Relaxed structures: Rb2KFeF6

In Rb2KFeF6, one K atom in 4 was replaced by Sr or Ba. All runs used one cell of 40 atoms, in which the atoms and the lattice relaxed.

Rb2KFeF6 (Fm-3m), spin-polarized, relaxed in PBEsol (Quantum ESPRESSO):
{"group": "Fm-3m", "cell": {"a": 8.853}, "sites": [["F", "24e", 0, 0, 0.2191], ["Fe", "4a", 0, 0, 0], ["K", "4b", 0, 0, 0.5], ["Rb", "8c", 0.25, 0.25, 0.25]]}

Sr substituting for K in Rb2KFeF6 (Fm-3m), 1 in 4, spin-polarized, relaxed in PBEsol (Quantum ESPRESSO):
{"group": "Pm-3m", "cell": {"a": 8.83}, "sites": [["F", "6e", 0, 0, 0.2211], ["F", "6f", 0.2312, 0.5, 0.5], ["F", "12h", 0, 0.2803, 0.5], ["Fe", "1a", 0, 0, 0], ["Fe", "3c", 0, 0.5, 0.5], ["K", "3d", 0, 0, 0.5], ["Rb", "8g", 0.2434, 0.2434, 0.2434], ["Sr", "1b", 0.5, 0.5, 0.5]]}

Ba substituting for K in Rb2KFeF6 (Fm-3m), 1 in 4, spin-polarized, relaxed in PBEsol (Quantum ESPRESSO):
{"group": "Pm-3m", "cell": {"a": 8.923}, "sites": [["Ba", "1b", 0.5, 0.5, 0.5], ["F", "6e", 0, 0, 0.2203], ["F", "6f", 0.2219, 0.5, 0.5], ["F", "12h", 0, 0.2807, 0.5], ["Fe", "1a", 0, 0, 0], ["Fe", "3c", 0, 0.5, 0.5], ["K", "3d", 0, 0, 0.5], ["Rb", "8g", 0.2398, 0.2398, 0.2398]]}
